Relaxed structures: CdBr2

Sheets with different numbers of (0001) layers were taken from layered CdBr2, stacked as in the bulk. Each sheet stands free in vacuum, and its atoms and in-plane lattice relaxed.

A sheet of CdBr2 (R-3m), 1 layer, relaxed in PBE+D3(BJ) (GPAW):
3
Lattice="3.9889 0 0 -1.9945 3.4545 0 0 0 16.1586" pbc="T T F"
Br 0 2.303 6.492
Cd 0 0 8.079
Br 1.994 1.152 9.667

A sheet of CdBr2 (R-3m), 2 layers, relaxed in PBE+D3(BJ) (GPAW):
6
Lattice="3.9903 0 0 -1.9952 3.4557 0 0 0 22.4454" pbc="T T F"
Br 0 2.304 6.466
Cd 0 0 8.053
Br 1.995 1.152 9.633
Br 0 0 12.813
Cd 1.995 1.152 14.392
Br 0 2.304 15.979

A sheet of CdBr2 (R-3m), 3 layers, relaxed in PBE+D3(BJ) (GPAW):
9
Lattice="3.9906 0 0 -1.9953 3.456 0 0 0 28.7321" pbc="T T F"
Br 0 2.304 6.443
Cd 0 0 8.03
Br 1.995 1.152 9.61
Br 0 0 12.787
Cd 1.995 1.152 14.366
Br 0 2.304 15.945
Br 1.995 1.152 19.123
Cd 0 2.304 20.702
Br 0 0 22.289
